CuSn2Sb (R3m)

CuSn2Sb was built from AuSn2Sb (R3m) by replacing Au by Cu.

How was it computed?
The DFT code relaxed the cell in r2SCAN, with the DFT code's soft PAW datasets, plane waves to 500 eV, Gaussian smearing of 0.1 eV. A copy was also relaxed with the hybrid HSE06.

Computing times, on virtual CPUs of a shared AMD EPYC server
Method | k-points | One run
r2SCAN | 10×10×10 | 63 s on 1 CPU
r2SCAN+SOC | 10×10×10 | 2.2 min on 1 CPU
HSE06 | 8×8×8 | 52 s on 6 CPUs
One run is the wall time to compute the 4-atom cell from scratch, at fixed geometry with those k-points, plus any analysis of its bands, orbitals and charges, which differs between methods.

A machine-learned potential finds that this structure, once disturbed, distorts and gains at least 5 meV per atom. The plasma energy is the unscreened one, from the bands' slopes on the Fermi surface, which was sampled on a fine grid of its own, and not on the k-mesh. It is not the plasmon's energy, which is shifted by transitions between bands. Among metals that have been measured, Drude fits to optical data mostly come within 10% of such values for simple and noble metals. They are up to about 40% lower for transition metals and their compounds, and lower still for strongly correlated ones. The mean over directions is a root mean square. The product ρλ of resistivity and mean free path follows from the Fermi surface alone, which was sampled on a fine grid of its own, and not on the k-mesh. It assumes one mean free path λ for all electrons, and gives neither ρ nor λ by itself. The smaller it is, the less resistivity a thin film's or wire's surfaces add. As a guide to real films it is rough: among metals that have been measured, fits to resistivity against thickness match it for some, and are larger for most, at times tenfold. The mean over directions is a harmonic one, and can be far from the value in any one direction: here the values in the basal plane and along c differ by a factor of up to 2.1. HSE06 tends to make a metal's bands too wide and its moments too large, so a GGA is often nearer to measurement.

What does the calculation predict?
Property | Method and value
Formation energy (eV/atom) | r2SCAN gives 0.165, HSE06 gives 0.141
Volume per atom (Å³) | r2SCAN gives 24.34, HSE06 gives 24.41
Drude plasma energy (mean over directions), in eV | r2SCAN gives 7.55
Resistivity times mean free path, ρλ (mean over directions), in 10⁻¹⁶ Ω m² | r2SCAN gives 9.7

It has no band gap in r2SCAN. It has none in HSE06 either.

What is known of its stability?
At 0 K, PBEsol in a DFT program finds no imaginary vibration at the zone centre, though the machine-learned potential PET-OMAD-S finds a vibration that is very soft or unstable. In r2SCAN it is unstable against its elements.

Where are the atoms?
The crystal is trigonal (R3m). Its primitive cell in fractional coordinates:
a, b, c = 4.241, 4.241, 6.711 Å; α, β, γ = 90°, 108.42°, 120°
Sn 0.2103 0.6051 0.8154
Sn 0.7936 0.3968 0.1905
Sb 0.324 0.162 0.486
Cu 0.0135 0.0067 0.0202